Relaxed structures: TiNbAl6

In TiNbAl6, one Nb atom in 4 was replaced by V or Mo. All runs used one cell of 32 atoms, in which the atoms and the lattice relaxed.

V substituting for Nb in TiNbAl6 (Cmmm), 1 in 4, relaxed in PBEsol (Quantum ESPRESSO):
{"group": "Fmmm", "cell": {"a": 10.76, "b": 10.761, "c": 17.062}, "sites": [["Al", "8f", 0.25, 0.25, 0.25], ["Al", "8g", 0.2461, 0, 0], ["Al", "8h", 0, 0.2461, 0], ["Al", "8i", 0, 0, 0.25], ["Al", "32p", 0.1247, 0.1242, 0.1239], ["Al", "32p", 0.1258, 0.1252, 0.3755], ["Nb", "4b", 0, 0, 0.5], ["Nb", "8c", 0, 0.25, 0.25], ["Ti", "8d", 0.25, 0, 0.25], ["Ti", "8e", 0.25, 0.25, 0], ["V", "4a", 0, 0, 0]]}

Mo substituting for Nb in TiNbAl6 (Cmmm), 1 in 4, relaxed in PBEsol (Quantum ESPRESSO):
{"group": "Fmmm", "cell": {"a": 10.765, "b": 10.774, "c": 17.056}, "sites": [["Al", "8f", 0.25, 0.25, 0.25], ["Al", "8g", 0.2478, 0, 0], ["Al", "8h", 0, 0.2478, 0], ["Al", "8i", 0, 0, 0.2504], ["Al", "32p", 0.1252, 0.1246, 0.1245], ["Al", "32p", 0.1258, 0.1252, 0.3754], ["Mo", "4a", 0, 0, 0], ["Nb", "4b", 0, 0, 0.5], ["Nb", "8c", 0, 0.25, 0.25], ["Ti", "8d", 0.25, 0, 0.25], ["Ti", "8e", 0.25, 0.25, 0]]}
